Relaxed structures: Y2Mo2O7

In Y2Mo2O7, one Y atom in 8 was replaced by Ca or Sr. All runs used one cell of 44 atoms, in which the atoms and the lattice relaxed.

Ca substituting for Y in Y2Mo2O7 (Fd-3m), 1 in 8, spin-polarized, relaxed in r2SCAN:
{"group": "P2/m", "cell": {"a": 7.254, "b": 7.272, "c": 10.268, "beta": 90.18}, "sites": [["Ca", "1d", 0.5, 0, 0], ["Mo", "1b", 0, 0.5, 0], ["Mo", "1c", 0, 0, 0.5], ["Mo", "1e", 0.5, 0.5, 0], ["Mo", "1g", 0.5, 0, 0.5], ["Mo", "4o", 0.2492, 0.25, 0.2504], ["O", "2m", 0.2418, 0, 0.1725], ["O", "2m", 0.2446, 0, 0.8725], ["O", "2m", 0.2503, 0, 0.5847], ["O", "2n", 0.2485, 0.5, 0.3382], ["O", "2n", 0.2496, 0.5, 0.9138], ["O", "2n", 0.2507, 0.5, 0.6256], ["O", "4o", 0.0384, 0.2121, 0.3754], ["O", "4o", 0.0394, 0.2906, 0.1247], ["O", "4o", 0.4578, 0.2974, 0.1279], ["O", "4o", 0.4613, 0.2113, 0.3753], ["Y", "1a", 0, 0, 0], ["Y", "1f", 0, 0.5, 0.5], ["Y", "1h", 0.5, 0.5, 0.5], ["Y", "4o", 0.2522, 0.2492, 0.7517]]}

Ca substituting for Y in Y2Mo2O7 (Fd-3m), 1 in 8, spin-polarized, relaxed in PBEsol:
{"group": "P2/m", "cell": {"a": 7.217, "b": 7.227, "c": 10.21, "beta": 90.22}, "sites": [["Ca", "1d", 0.5, 0, 0], ["Mo", "1b", 0, 0.5, 0], ["Mo", "1c", 0, 0, 0.5], ["Mo", "1e", 0.5, 0.5, 0], ["Mo", "1g", 0.5, 0, 0.5], ["Mo", "4o", 0.2492, 0.2514, 0.2506], ["O", "2m", 0.2411, 0, 0.1778], ["O", "2m", 0.2451, 0, 0.8738], ["O", "2m", 0.2506, 0, 0.5858], ["O", "2n", 0.2478, 0.5, 0.3411], ["O", "2n", 0.2494, 0.5, 0.9131], ["O", "2n", 0.251, 0.5, 0.6259], ["O", "4o", 0.0366, 0.2132, 0.3755], ["O", "4o", 0.0392, 0.2894, 0.1245], ["O", "4o", 0.457, 0.297, 0.1278], ["O", "4o", 0.4621, 0.2121, 0.3753], ["Y", "1a", 0, 0, 0], ["Y", "1f", 0, 0.5, 0.5], ["Y", "1h", 0.5, 0.5, 0.5], ["Y", "4o", 0.252, 0.2491, 0.7513]]}

Ca substituting for Y in Y2Mo2O7 (Fd-3m), 1 in 8, spin-polarized, relaxed in HSE06 (doubtful: this method may have relaxed the cell to another structure than the given one):
{"group": "P2/m", "cell": {"a": 7.28, "b": 7.218, "c": 10.251, "beta": 90.61}, "sites": [["Ca", "1g", 0.5, 0, 0.5], ["Mo", "1a", 0, 0, 0], ["Mo", "1d", 0.5, 0, 0], ["Mo", "1f", 0, 0.5, 0.5], ["Mo", "1h", 0.5, 0.5, 0.5], ["Mo", "4o", 0.2531, 0.2509, 0.2493], ["O", "2m", 0.2333, 0, 0.3297], ["O", "2m", 0.2432, 0, 0.9157], ["O", "2m", 0.2438, 0, 0.6273], ["O", "2n", 0.2444, 0.5, 0.5828], ["O", "2n", 0.248, 0.5, 0.8755], ["O", "2n", 0.2636, 0.5, 0.1618], ["O", "4o", 0.0423, 0.2159, 0.1255], ["O", "4o", 0.0433, 0.2965, 0.3777], ["O", "4o", 0.4647, 0.298, 0.3694], ["O", "4o", 0.4699, 0.2072, 0.1269], ["Y", "1b", 0, 0.5, 0], ["Y", "1c", 0, 0, 0.5], ["Y", "1e", 0.5, 0.5, 0], ["Y", "4o", 0.2504, 0.2475, 0.7506]]}

Sr substituting for Y in Y2Mo2O7 (Fd-3m), 1 in 8, spin-polarized, relaxed in r2SCAN:
{"group": "P2/m", "cell": {"a": 7.279, "b": 7.288, "c": 10.298, "beta": 90.01}, "sites": [["Mo", "1b", 0, 0.5, 0], ["Mo", "1c", 0, 0, 0.5], ["Mo", "1e", 0.5, 0.5, 0], ["Mo", "1g", 0.5, 0, 0.5], ["Mo", "4o", 0.2502, 0.2508, 0.2514], ["O", "2m", 0.2501, 0, 0.5818], ["O", "2m", 0.2622, 0, 0.1753], ["O", "2m", 0.2667, 0, 0.8657], ["O", "2n", 0.2498, 0.5, 0.6243], ["O", "2n", 0.251, 0.5, 0.3394], ["O", "2n", 0.252, 0.5, 0.9133], ["O", "4o", 0.0377, 0.2104, 0.3754], ["O", "4o", 0.0415, 0.301, 0.1304], ["O", "4o", 0.457, 0.2925, 0.124], ["O", "4o", 0.4627, 0.2136, 0.3754], ["Sr", "1a", 0, 0, 0], ["Y", "1d", 0.5, 0, 0], ["Y", "1f", 0, 0.5, 0.5], ["Y", "1h", 0.5, 0.5, 0.5], ["Y", "4o", 0.2518, 0.2502, 0.7493]]}

Sr substituting for Y in Y2Mo2O7 (Fd-3m), 1 in 8, spin-polarized, relaxed in PBEsol:
{"group": "P2/m", "cell": {"a": 7.239, "b": 7.241, "c": 10.239, "beta": 90.06}, "sites": [["Mo", "1b", 0, 0.5, 0], ["Mo", "1c", 0, 0, 0.5], ["Mo", "1e", 0.5, 0.5, 0], ["Mo", "1g", 0.5, 0, 0.5], ["Mo", "4o", 0.2498, 0.252, 0.2516], ["O", "2m", 0.2339, 0, 0.8669], ["O", "2m", 0.2392, 0, 0.1806], ["O", "2m", 0.2502, 0, 0.583], ["O", "2n", 0.2478, 0.5, 0.3422], ["O", "2n", 0.2486, 0.5, 0.9126], ["O", "2n", 0.2504, 0.5, 0.6246], ["O", "4o", 0.0354, 0.2142, 0.3756], ["O", "4o", 0.043, 0.291, 0.124], ["O", "4o", 0.457, 0.301, 0.13], ["O", "4o", 0.4631, 0.2118, 0.3753], ["Sr", "1d", 0.5, 0, 0], ["Y", "1a", 0, 0, 0], ["Y", "1f", 0, 0.5, 0.5], ["Y", "1h", 0.5, 0.5, 0.5], ["Y", "4o", 0.248, 0.2501, 0.7489]]}

Sr substituting for Y in Y2Mo2O7 (Fd-3m), 1 in 8, spin-polarized, relaxed in HSE06 (doubtful: this method may have relaxed the cell to another structure than the given one):
{"group": "P2/m", "cell": {"a": 7.302, "b": 7.237, "c": 10.28, "beta": 90.7}, "sites": [["Mo", "1a", 0, 0, 0], ["Mo", "1d", 0.5, 0, 0], ["Mo", "1f", 0, 0.5, 0.5], ["Mo", "1h", 0.5, 0.5, 0.5], ["Mo", "4o", 0.2533, 0.2517, 0.2486], ["O", "2m", 0.2307, 0, 0.3273], ["O", "2m", 0.2333, 0, 0.6336], ["O", "2m", 0.2431, 0, 0.9178], ["O", "2n", 0.2438, 0.5, 0.583], ["O", "2n", 0.2476, 0.5, 0.8768], ["O", "2n", 0.2625, 0.5, 0.1608], ["O", "4o", 0.0412, 0.2166, 0.1254], ["O", "4o", 0.0454, 0.2978, 0.3779], ["O", "4o", 0.4642, 0.3014, 0.3676], ["O", "4o", 0.4704, 0.2071, 0.1268], ["Sr", "1g", 0.5, 0, 0.5], ["Y", "1b", 0, 0.5, 0], ["Y", "1c", 0, 0, 0.5], ["Y", "1e", 0.5, 0.5, 0], ["Y", "4o", 0.2467, 0.248, 0.7532]]}
